Relaxed structures: Bi2Sb4Se2Te7

One point defect at a time was put into Bi2Sb4Se2Te7: Sb vacancy (site 3 of 4); Te vacancy (site 2 of 7). The perfect cell has 30 atoms. Its lattice was held, and the atoms relaxed.

Bi2Sb4Se2Te7 (P1), relaxed in PBE+D3(BJ):
30
Lattice="0 8.5079 0 2.4409 0 -9.8997 -11.0526 -2.127 -0.0163" pbc="T T T"
Se -8.593 2.125 -9.84
Te -1.312 2.128 -9.782
Se -8.593 6.379 -9.84
Te -1.312 6.382 -9.782
Sb -6.126 2.125 -7.975
Sb 1.276 2.123 -8.014
Sb -6.126 6.379 -7.975
Sb 1.276 6.377 -8.014
Sb -2.542 0.008 -7.864
Sb -2.542 4.262 -7.864
Se -3.791 2.128 -6.447
Se -3.791 6.382 -6.447
Te -7.353 -0.004 -6.268
Te 0.055 -0.004 -6.304
Te -7.353 4.25 -6.268
Te 0.055 4.25 -6.304
Te -4.886 0.001 -3.699
Te -1.259 2.129 -3.736
Te -4.886 4.255 -3.699
Te -1.259 6.383 -3.736
Te -8.604 2.129 -3.632
Te -8.604 6.383 -3.632
Sb -6.128 2.126 -2.006
Sb -6.128 6.38 -2.006
Bi -2.422 -0.001 -1.903
Bi -2.422 4.253 -1.903
Bi -9.889 0.001 -1.841
Bi -9.889 4.255 -1.841
Te -7.318 0.002 -0.017
Te -7.318 4.256 -0.017

A neutral Sb vacancy (site 3 of 4) in Bi2Sb4Se2Te7 (P1), 30-atom cell, spin-polarized, relaxed in PBE+D3(BJ):
29
Lattice="0 8.5079 0 2.4409 0 -9.8997 -11.0526 -2.127 -0.0163" pbc="T T T"
Se -8.589 2.129 -9.796
Te -1.328 2.134 -9.754
Se -8.566 6.38 -9.813
Te -1.389 6.387 -9.762
Sb -6.036 2.128 -8.132
Sb 1.19 6.372 -8.057
Sb 1.307 2.145 -8.003
Sb -6.122 6.37 -8.012
Sb -2.539 0.038 -7.768
Sb -2.572 4.262 -7.811
Se -3.816 2.14 -6.392
Se -3.821 6.392 -6.381
Te -7.308 0.027 -6.289
Te -7.335 4.208 -6.313
Te 0.058 4.259 -6.263
Te 0.119 0.015 -6.197
Te -8.577 2.118 -3.677
Te -1.278 2.133 -3.703
Te -4.991 4.335 -3.669
Te -1.293 6.381 -3.725
Te -4.994 -0.118 -3.644
Te -8.471 6.376 -3.588
Sb -6.055 2.121 -2.172
Bi -9.844 -0.062 -1.9
Bi -2.558 -0.01 -1.949
Bi -9.837 4.306 -1.9
Bi -2.544 4.282 -1.931
Te -7.21 -0.103 -0.013
Te -7.268 4.317 -0.027

A neutral Te vacancy (site 2 of 7) in Bi2Sb4Se2Te7 (P1), 30-atom cell, relaxed in PBE+D3(BJ):
29
Lattice="0 8.5079 0 2.4409 0 -9.8997 -11.0526 -2.127 -0.0163" pbc="T T T"
Te -4.813 0.008 -9.852
Te -1.283 2.102 -9.802
Te -1.286 6.312 -9.828
Se -8.626 6.375 -9.836
Se 2.377 4.193 -9.704
Sb 1.339 2.28 -8.137
Sb -6.149 6.37 -7.96
Sb -2.27 -0.23 -7.87
Sb -6.081 2.16 -7.919
Sb -2.574 4.149 -7.826
Sb 0.952 6.691 -7.831
Se -3.77 6.342 -6.474
Se -3.754 2.101 -6.434
Te -7.353 0.018 -6.285
Te -7.466 4.285 -6.28
Te 0.033 4.316 -6.322
Te -1.174 2.044 -3.782
Te -4.935 4.244 -3.76
Te -1.228 6.422 -3.794
Te -4.891 -0.002 -3.707
Te -8.61 2.111 -3.591
Te -8.641 6.413 -3.607
Bi -2.413 4.178 -2.095
Sb -6.123 2.123 -1.989
Sb -6.131 6.389 -2.039
Bi -2.411 -0.016 -1.912
Bi -9.88 4.302 -1.878
Bi -9.856 0.03 -1.709
Te -7.332 4.255 -0.026
